Crystal record: Li3Ni3SiO8 (P2/m)

The starting structure is Materials Project mp-753399.

VASP relaxed the atoms and the lattice in PBE+U, with PBE PAW potentials (Li_sv, O, Si, Ni_pv), a 520 eV cutoff, Gaussian smearing of 0.05 eV, U = 6.2 eV on Ni d and 5×4×5 k-points along the computed cell's own vectors. r2SCAN was run once at that geometry, with no U, from the same starting spins. The spins are collinear and spin–orbit coupling is left out, so no moment has an orbital part. An atom's moment is the part within a sphere round it, so the atoms' moments needn't add up to the cell's. In a test, such moments on V to Ni lay typically 0.2 to 0.4 μB from measured ordered moments. In a test, a search of spin orders like the one below ended with antiparallel spins for three in four known antiferromagnets, and with parallel ones for seven in eight ferromagnets.

Computing times, on virtual CPUs of a shared server
Method | k-points | Work | Runs | Total CPU time
PBE+U (VASP) | 5×4×5 | 1 cell of 15 atoms, relaxed | 12 | 1.9 h
r2SCAN (VASP) | 5×4×5 | 1 cell of 15 atoms, fixed geometry | 1 | 23 min
A total includes any relaxation, mostly from another method's geometry, and further runs for band edges, spin states, other properties or references, whose cells and meshes can differ.

The PBE+U formation energy is against the pure elements, each relaxed by the same method but with no U on Ni. It includes the fitted corrections of Wang et al. (2021) that the Materials Project uses: −0.687 eV for each O and −2.541 eV for each Ni. In a test on known compounds, such values lay typically 0.05 eV per atom from measured enthalpies, and over 0.18 in one case of ten. It doesn't show whether the crystal is stable against other compounds.

The crystal is monoclinic (P2/m). Its 15-atom cell in fractional coordinates:
a, b, c = 5.067, 5.537, 5.148 Å; α, β, γ = 90°, 111.14°, 90°
Li 0 0.5 0.5
Li 0.5 0.2431 0.5
Li 0.5 0.7569 0.5
O 0.2629 0 0.1982
O 0.7371 0 0.8018
O 0.2229 0.5 0.226
O 0.7771 0.5 0.774
O 0.2899 0.238 0.7841
O 0.7101 0.238 0.2159
O 0.2899 0.762 0.7841
O 0.7101 0.762 0.2159
Si 0.5 0 0
Ni 0.5 0.5 0
Ni 0 0.2482 0
Ni 0 0.7518 0

Spin moments in μB, in the same order of atoms:
PBE+U: 0.00 0.00 0.00 −0.09 −0.09 −0.20 −0.20 0.09 0.09 0.09 0.09 0.00 −1.14 1.21 1.21
r2SCAN: 0.00 0.00 0.00 −0.02 −0.02 −0.14 −0.14 0.10 0.10 0.10 0.10 0.00 −0.91 0.91 0.91

Property | Method and value
Net spin moment of the 15-atom cell | PBE+U gives 1.00 μB, r2SCAN gives 1.00 μB
Formation energy | PBE+U gives −1.849 eV/atom
Volume | PBE+U gives 8.98 Å³ per atom

In PBE+U the state given has antiparallel spins that don't cancel, and a gap at the computed k-points. Its spins started with sizes of 3 μB on Ni. The crystal was first relaxed from a start with parallel spins, and two other patterns of signs were then tried at that geometry. The lower lay 6 meV per atom of Ni below the first state, so it was relaxed in its turn and is the one given. The first had parallel spins, with a net moment of 3.00 μB for this cell. So small a difference leaves the true order open. The relaxation kept the symmetry of the atoms and their starting spins. Any distortions of under 0.02 Å were then averaged out.